Relaxed structures: Ga2Al2C3

Films of Ga2Al2C3 with (11-20) faces were cut to different thicknesses. Each has the bulk's composition, and bare surfaces. Indices refer to the conventional cell of the ordered crystal (R-3m). The in-plane lattice was held at the bulk's, and all atoms relaxed.

Ga2Al2C3 (R-3m), relaxed in PBE (VASP):
{"group": "R-3m", "cell": {"a": 3.366, "c": 26.175}, "sites": [["Al", "6c", 0, 0, 0.2951], ["C", "3a", 0, 0, 0], ["C", "6c", 0, 0, 0.2206], ["Ga", "6c", 0, 0, 0.1261]]}

The (11-20) surface of Ga2Al2C3 (R-3m), 5.0 Å film, relaxed in PBE (VASP):
21
Lattice="8.9383 0.0006 0 -1.2677 5.6899 0 0 0 16.3531" pbc="T T F"
C 2.72 1.744 6.37
C 4.951 3.947 6.37
Al 0.778 1.555 6.501
Al 6.892 4.135 6.501
Ga 4.765 1.934 6.588
C -0.634 2.845 6.64
Ga 2.906 3.756 6.588
C 0 0 8.177
Ga 2.88 0.778 8.177
C 5.684 1.133 8.177
Al 7.578 1.682 8.177
Al 0.093 4.009 8.177
C 1.986 4.557 8.177
Ga 4.79 4.913 8.177
C -0.634 2.845 9.713
Ga 4.765 1.934 9.766
Ga 2.906 3.756 9.766
Al 0.778 1.555 9.852
Al 6.892 4.135 9.852
C 2.72 1.744 9.983
C 4.951 3.947 9.983

The (11-20) surface of Ga2Al2C3 (R-3m), 6.7 Å film, relaxed in PBE (VASP):
28
Lattice="8.9383 0.0006 0 -1.2677 5.6899 0 0 0 18.0296" pbc="T T F"
C 2.733 1.721 6.405
C 4.938 3.969 6.405
Ga 4.787 1.972 6.513
Ga 2.884 3.719 6.513
Al 0.8 1.49 6.624
Al 6.87 4.201 6.624
C -0.634 2.845 6.747
C 0 0 7.983
C 5.652 1.133 8.095
Al 7.563 1.592 8.081
Al 0.107 4.099 8.081
C 2.018 4.557 8.095
Ga 3.133 0.811 8.218
Ga 4.537 4.88 8.218
Ga 5.171 2.035 9.812
Ga 2.5 3.656 9.812
Al 0.741 1.254 9.949
C 2.652 1.712 9.934
C 5.018 3.978 9.934
Al 6.929 4.437 9.949
C -0.634 2.845 10.047
C 0 0 11.283
Al 7.504 1.356 11.405
Al 0.166 4.335 11.405
Ga 3.518 0.874 11.517
Ga 4.153 4.817 11.517
C 5.572 1.124 11.624
C 2.099 4.566 11.624

The (11-20) surface of Ga2Al2C3 (R-3m), 8.4 Å film, relaxed in PBE (VASP):
35
Lattice="8.9383 0.0006 0 -1.2677 5.6899 0 0 0 19.7061" pbc="T T F"
C 2.733 1.707 6.372
C 4.938 3.984 6.372
Ga 4.789 1.981 6.509
Ga 2.882 3.709 6.509
Al 0.799 1.512 6.608
Al 6.871 4.178 6.608
C -0.634 2.845 6.714
C 0 0 8.137
C 5.631 1.167 8.119
Al 7.535 1.676 8.14
Al 0.136 4.014 8.14
C 2.039 4.524 8.119
Ga 3.12 0.776 8.173
Ga 4.55 4.914 8.173
Al 0.686 1.222 9.853
C 2.612 1.674 9.853
Ga 5.071 2.04 9.853
C -0.634 2.845 9.853
Ga 2.599 3.651 9.853
C 5.059 4.017 9.853
Al 6.984 4.469 9.853
Ga 3.12 0.776 11.533
Ga 4.55 4.914 11.533
C 0 0 11.569
C 5.631 1.167 11.587
Al 7.535 1.676 11.567
Al 0.136 4.014 11.567
C 2.039 4.524 11.587
C -0.634 2.845 12.993
Al 0.799 1.512 13.098
Al 6.871 4.178 13.098
Ga 4.789 1.981 13.197
Ga 2.882 3.709 13.197
C 2.733 1.707 13.335
C 4.938 3.984 13.335
